Relaxed structures: CaSrTi2O6

Biaxial strain was applied to CaSrTi2O6 in the (001) plane. Positive strain is tensile. Indices refer to the conventional cell of the ordered crystal (Amm2). On the tetragonal axes of the simpler crystal in which Ca and Ti aren't told apart, (001) is of the type {110}. The atoms and the rest of the lattice relaxed, so that the only stress is the imposed one.

CaSrTi2O6 (Amm2), unstable to distortion according to a learned potential, relaxed in r2SCAN (our DFT code):
{"group": "Amm2", "cell": {"a": 7.734, "b": 5.496, "c": 5.541}, "sites": [["Ca", "2a", 0, 0, 0.9653], ["O", "2a", 0, 0, 0.5261], ["O", "2b", 0.5, 0, 0.5151], ["O", "8f", 0.245, 0.2475, 0.7677], ["Sr", "2b", 0.5, 0, 0.9964], ["Ti", "4c", 0.247, 0, 0.492]]}

CaSrTi2O6 (Amm2), unstable to distortion according to a learned potential, relaxed in r2SCAN+D3(BJ)-ATM (our DFT code):
{"group": "Amm2", "cell": {"a": 7.72, "b": 5.482, "c": 5.519}, "sites": [["Ca", "2a", 0, 0, 0.9684], ["O", "2a", 0, 0, 0.525], ["O", "2b", 0.5, 0, 0.5144], ["O", "8f", 0.2449, 0.2475, 0.7666], ["Sr", "2b", 0.5, 0, 0.9974], ["Ti", "4c", 0.2469, 0, 0.493]]}

CaSrTi2O6 (Amm2), unstable to distortion according to a learned potential, relaxed in LDA (SIESTA):
{"group": "Amm2", "cell": {"a": 7.655, "b": 5.429, "c": 5.454}, "sites": [["Ca", "2a", 0, 0, 0.9737], ["O", "2a", 0, 0, 0.5239], ["O", "2b", 0.5, 0, 0.5133], ["O", "8f", 0.245, 0.2467, 0.7643], ["Sr", "2b", 0.5, 0, 0.9994], ["Ti", "4c", 0.2472, 0, 0.4952]]}

CaSrTi2O6 (Amm2), -1% biaxial strain in the (001) plane, relaxed in r2SCAN (our DFT code):
{"group": "Amm2", "cell": {"a": 7.657, "b": 5.441, "c": 5.582}, "sites": [["Ca", "2a", 0, 0, 0.9634], ["O", "2a", 0, 0, 0.5283], ["O", "2b", 0.5, 0, 0.5173], ["O", "8f", 0.245, 0.2475, 0.7675], ["Sr", "2b", 0.5, 0, 0.9958], ["Ti", "4c", 0.2471, 0, 0.4915]]}

CaSrTi2O6 (Amm2), -1% biaxial strain in the (001) plane, relaxed in PBEsol (our DFT code):
{"group": "Amm2", "cell": {"a": 7.628, "b": 5.419, "c": 5.57}, "sites": [["Ca", "2a", 0, 0, 0.9588], ["O", "2a", 0, 0, 0.53], ["O", "2b", 0.5, 0, 0.5191], ["O", "8f", 0.2456, 0.2464, 0.7684], ["Sr", "2b", 0.5, 0, 0.994], ["Ti", "4c", 0.2475, 0, 0.4912]]}

CaSrTi2O6 (Amm2), -1% biaxial strain in the (001) plane, relaxed in r2SCAN+D3(BJ)-ATM (our DFT code):
{"group": "Amm2", "cell": {"a": 7.643, "b": 5.426, "c": 5.56}, "sites": [["Ca", "2a", 0, 0, 0.9665], ["O", "2a", 0, 0, 0.5273], ["O", "2b", 0.5, 0, 0.5165], ["O", "8f", 0.2449, 0.2476, 0.7664], ["Sr", "2b", 0.5, 0, 0.9969], ["Ti", "4c", 0.2471, 0, 0.4924]]}

CaSrTi2O6 (Amm2), -1% biaxial strain in the (001) plane, relaxed in LDA (SIESTA):
{"group": "Amm2", "cell": {"a": 7.58, "b": 5.374, "c": 5.496}, "sites": [["Ca", "2a", 0, 0, 0.9714], ["O", "2a", 0, 0, 0.5266], ["O", "2b", 0.5, 0, 0.5158], ["O", "8f", 0.245, 0.247, 0.764], ["Sr", "2b", 0.5, 0, 0.9989], ["Ti", "4c", 0.2473, 0, 0.4944]]}

CaSrTi2O6 (Amm2), -2% biaxial strain in the (001) plane, relaxed in r2SCAN (our DFT code):
{"group": "Amm2", "cell": {"a": 7.58, "b": 5.386, "c": 5.626}, "sites": [["Ca", "2a", 0, 0, 0.9615], ["O", "2a", 0, 0, 0.5308], ["O", "2b", 0.5, 0, 0.5199], ["O", "8f", 0.2451, 0.2476, 0.7674], ["Sr", "2b", 0.5, 0, 0.995], ["Ti", "4c", 0.2472, 0, 0.4906]]}

CaSrTi2O6 (Amm2), -2% biaxial strain in the (001) plane, relaxed in PBEsol (our DFT code):
{"group": "Amm2", "cell": {"a": 7.551, "b": 5.364, "c": 5.616}, "sites": [["Ca", "2a", 0, 0, 0.957], ["O", "2a", 0, 0, 0.5327], ["O", "2b", 0.5, 0, 0.5222], ["O", "8f", 0.2456, 0.2466, 0.7681], ["Sr", "2b", 0.5, 0, 0.9931], ["Ti", "4c", 0.2475, 0, 0.4903]]}

CaSrTi2O6 (Amm2), -2% biaxial strain in the (001) plane, relaxed in r2SCAN+D3(BJ)-ATM (our DFT code):
{"group": "Amm2", "cell": {"a": 7.566, "b": 5.372, "c": 5.604}, "sites": [["Ca", "2a", 0, 0, 0.9644], ["O", "2a", 0, 0, 0.5299], ["O", "2b", 0.5, 0, 0.5192], ["O", "8f", 0.245, 0.2477, 0.7663], ["Sr", "2b", 0.5, 0, 0.9961], ["Ti", "4c", 0.2472, 0, 0.4915]]}

CaSrTi2O6 (Amm2), -2% biaxial strain in the (001) plane, relaxed in LDA (SIESTA):
{"group": "Amm2", "cell": {"a": 7.503, "b": 5.32, "c": 5.542}, "sites": [["Ca", "2a", 0, 0, 0.9688], ["O", "2a", 0, 0, 0.5302], ["O", "2b", 0.5, 0, 0.5191], ["O", "8f", 0.245, 0.2473, 0.7639], ["Sr", "2b", 0.5, 0, 0.9978], ["Ti", "4c", 0.2473, 0, 0.4932]]}

CaSrTi2O6 (Amm2), -3% biaxial strain in the (001) plane, relaxed in r2SCAN (our DFT code):
{"group": "Amm2", "cell": {"a": 7.502, "b": 5.331, "c": 5.673}, "sites": [["Ca", "2a", 0, 0, 0.9593], ["O", "2a", 0, 0, 0.5336], ["O", "2b", 0.5, 0, 0.523], ["O", "8f", 0.2451, 0.2477, 0.7672], ["Sr", "2b", 0.5, 0, 0.994], ["Ti", "4c", 0.2473, 0, 0.4894]]}

CaSrTi2O6 (Amm2), -3% biaxial strain in the (001) plane, relaxed in PBEsol (our DFT code):
{"group": "Amm2", "cell": {"a": 7.474, "b": 5.31, "c": 5.665}, "sites": [["Ca", "2a", 0, 0, 0.9551], ["O", "2a", 0, 0, 0.5358], ["O", "2b", 0.5, 0, 0.5257], ["O", "8f", 0.2457, 0.2468, 0.7678], ["Sr", "2b", 0.5, 0, 0.9919], ["Ti", "4c", 0.2476, 0, 0.489]]}

CaSrTi2O6 (Amm2), -3% biaxial strain in the (001) plane, relaxed in r2SCAN+D3(BJ)-ATM (our DFT code):
{"group": "Amm2", "cell": {"a": 7.489, "b": 5.317, "c": 5.651}, "sites": [["Ca", "2a", 0, 0, 0.9621], ["O", "2a", 0, 0, 0.533], ["O", "2b", 0.5, 0, 0.5224], ["O", "8f", 0.245, 0.2478, 0.7662], ["Sr", "2b", 0.5, 0, 0.995], ["Ti", "4c", 0.2473, 0, 0.4902]]}

CaSrTi2O6 (Amm2), -3% biaxial strain in the (001) plane, relaxed in LDA (SIESTA):
{"group": "Amm2", "cell": {"a": 7.427, "b": 5.266, "c": 5.59}, "sites": [["Ca", "2a", 0, 0, 0.9661], ["O", "2a", 0, 0, 0.5342], ["O", "2b", 0.5, 0, 0.5232], ["O", "8f", 0.2451, 0.2475, 0.7637], ["Sr", "2b", 0.5, 0, 0.9964], ["Ti", "4c", 0.2474, 0, 0.4916]]}

CaSrTi2O6 (Amm2), -3% biaxial strain in the (001) plane, other dimensions held, relaxed in r2SCAN (our DFT code):
{"group": "Amm2", "cell": {"a": 7.502, "b": 5.331, "c": 5.541}, "sites": [["Ca", "2a", 0, 0, 0.9733], ["O", "2a", 0, 0, 0.5277], ["O", "2b", 0.5, 0, 0.5176], ["O", "8f", 0.2446, 0.2482, 0.763], ["Sr", "2b", 0.5, 0, 0.9989], ["Ti", "4c", 0.2472, 0, 0.494]]}

CaSrTi2O6 (Amm2), -3% biaxial strain in the (001) plane, other dimensions held, relaxed in PBEsol (our DFT code):
{"group": "Amm2", "cell": {"a": 7.474, "b": 5.31, "c": 5.527}, "sites": [["Ca", "2a", 0, 0, 0.9681], ["O", "2a", 0, 0, 0.5309], ["O", "2b", 0.5, 0, 0.5203], ["O", "8f", 0.2451, 0.2472, 0.7639], ["Sr", "2b", 0.5, 0, 0.9971], ["Ti", "4c", 0.2474, 0, 0.4928]]}

CaSrTi2O6 (Amm2), -3% biaxial strain in the (001) plane, other dimensions held, relaxed in r2SCAN+D3(BJ)-ATM (our DFT code):
{"group": "Amm2", "cell": {"a": 7.489, "b": 5.317, "c": 5.519}, "sites": [["Ca", "2a", 0, 0, 0.976], ["O", "2a", 0, 0, 0.5267], ["O", "2b", 0.5, 0, 0.5169], ["O", "8f", 0.2445, 0.2483, 0.7622], ["Sr", "2b", 0.5, 0, 0.9996], ["Ti", "4c", 0.2471, 0, 0.4949]]}

CaSrTi2O6 (Amm2), -3% biaxial strain in the (001) plane, other dimensions held, relaxed in LDA (SIESTA):
{"group": "Amm2", "cell": {"a": 7.427, "b": 5.266, "c": 5.453}, "sites": [["Ca", "2a", 0, 0, 0.9798], ["O", "2a", 0, 0, 0.5272], ["O", "2b", 0.5, 0, 0.5173], ["O", "8f", 0.2445, 0.2481, 0.7603], ["Sr", "2b", 0.5, 0, 0.0005], ["Ti", "4c", 0.2473, 0, 0.4958]]}
